Relaxed structures: Tl3NbSe4

In Tl3NbSe4, a fraction x of the Nb atoms was replaced by Ta. Every composition used one cell of 16 atoms with 2 of these sites, and the atoms and the lattice relaxed.

Tl6TaNbSe8 (P-43m), relaxed in PBEsol (Quantum ESPRESSO):
{"group": "P-43m", "cell": {"a": 7.796}, "sites": [["Nb", "1b", 0.5, 0.5, 0.5], ["Se", "4e", 0.1775, 0.1775, 0.1775], ["Se", "4e", 0.3223, 0.3223, 0.6777], ["Ta", "1a", 0, 0, 0], ["Tl", "3c", 0, 0.5, 0.5], ["Tl", "3d", 0, 0, 0.5]]}
